Computed properties of MnAu9Ni2 (P4/mmm)

MnAu9Ni2 was built from MnAu9Cu2 (P4/mmm) by replacing Cu by Ni.

We optimised the atoms and lattice with plane-wave PBEsol in VASP, keeping the symmetry. We then ran r2SCAN (VASP) on the result. For comparison we relaxed it with the machine-learned potential PET-OMat-S.

Computing times, on virtual CPUs of a shared Intel Xeon server
Method | k-points | One run
PBEsol (VASP) | 8×8×3 | not given
r2SCAN (VASP) | 8×8×3 | not given
OFR2 (VASP) | 8×8×3 | not given
PET-OMat-S | n/a | under 1 s on 1 CPU
PBEsol+DMFT (w2dynamics) | 10×10×4 | 12 min on 16 CPUs
One run is the wall time to compute the 12-atom cell from scratch, at fixed geometry with those k-points, plus any analysis of its bands, orbitals and charges, which differs between methods. DMFT's k-points and times are for primitive cells, which can have fewer atoms, and one run covers its bands and all the iterations of its loop.

The formation energy's elemental references include antiferromagnetic fcc Mn. The density of states is a broadened average over interpolated bands, and can be 20% or more from the value at the Fermi level itself. The spins were started parallel, and another order may lie lower.

The crystal is tetragonal (P4/mmm). Its primitive cell in extended XYZ format, in Å:
12
Lattice="3.993 0 0 0 3.993 0 0 0 11.8234" pbc="T T T"
Mn 0 0 0
Ni 0 0 3.982
Ni 0 0 7.842
Au 1.996 1.996 0
Au 0 1.996 5.912
Au 1.996 0 5.912
Au 1.996 1.996 3.972
Au 1.996 1.996 7.851
Au 0 1.996 2.022
Au 0 1.996 9.801
Au 1.996 0 2.022
Au 1.996 0 9.801

At 0 K, PET-OMat-S finds no imaginary vibration in a supercell of 48 atoms. In PBEsol it is unstable against its elements.

Property | Method and value
Formation energy (eV/atom) | PBEsol gives 0.044, PET-OMat-S gives 0.023
Spin moment per atom (μB) | PBEsol gives 0.36, r2SCAN gives 0.37
Volume per atom (Å³) | PBEsol gives 15.71, PET-OMat-S gives 16.52
Bulk modulus (GPa) | PET-OMat-S gives 137
Density of states within 0.4 eV of E_F (states/eV per atom) | PBEsol gives 0.81, r2SCAN gives 0.69

It has no band gap in PBEsol, and the states at the Fermi level are mainly Ni d and Au d. Dynamical mean-field theory (PBEsol+DMFT in w2dynamics; U = 6 eV and J = 0.76 eV on Mn d; U = 8.5 eV and J = 0.93 eV on Ni d) describes the paramagnet at 600 K. Such results depend on U and J. The paramagnet is a metal whose carriers scatter strongly off the large moments of Mn, so no mass enhancement is given. It has unscreened d moments of up to 3.8 μB.